Relaxed structures: AgCuS

The amount of Cd in AgCuS was varied, by putting it in place of one Cu atom in cells of 24 and 12 atoms. In each cell the atoms and the lattice relaxed.

Cd substituting for Cu in AgCuS (Pnma), 12.5% Cd, relaxed in PBE (VASP):
24
Lattice="0.2313 4.0313 -6.6672 0.2313 -4.0313 -6.6672 -8.6779 0 0.2846" pbc="T T T"
Ag -3.911 0.705 -11.946
Ag 0.373 0.56 -11.101
S -5.801 0.899 -10.352
S -1.959 -1.008 -9.366
Ag 0.296 -1.008 -8.501
Cu -1.906 1.036 -8.333
Cu -6.117 -3.013 -8.07
Cu -6.117 0.997 -8.07
Ag -3.955 -1.008 -7.897
Ag -4.12 3.023 -7.771
S -6.545 3.023 -7.144
S -6.259 -1.008 -7.031
S -1.809 -2.967 -6.005
S -1.809 0.951 -6.005
Ag -4.142 1.311 -5.279
Cu -1.995 3.023 -5.128
Cu -1.399 -1.008 -4.875
Cu -6.329 3.023 -4.871
Cd -7.193 -1.008 -4.614
Ag 0.142 1.456 -4.434
S -6.033 1.117 -3.684
S -2.478 -1.008 -2.706
Ag -0.026 -1.008 -2.32
Cu -2.137 0.979 -1.666

Cd substituting for Cu in AgCuS (Pnma), 25% Cd, relaxed in PBE (VASP):
12
Lattice="0 3.7199 0 1.0854 0 6.5555 10.1952 0 1.3786" pbc="T T T"
S 8.526 0.93 1.683
Cd 2.117 2.79 2.032
Ag 6.138 0.93 2.179
S 3.815 0.93 2.607
Cu 8.206 2.79 3.011
Ag 10.131 0.93 3.923
Cu 3.311 0.93 4.774
S 7.749 2.79 5.203
Ag 5.366 2.79 5.39
S 2.971 2.79 5.991
Ag 10.953 2.79 5.965
Cu 8.596 0.93 6.225
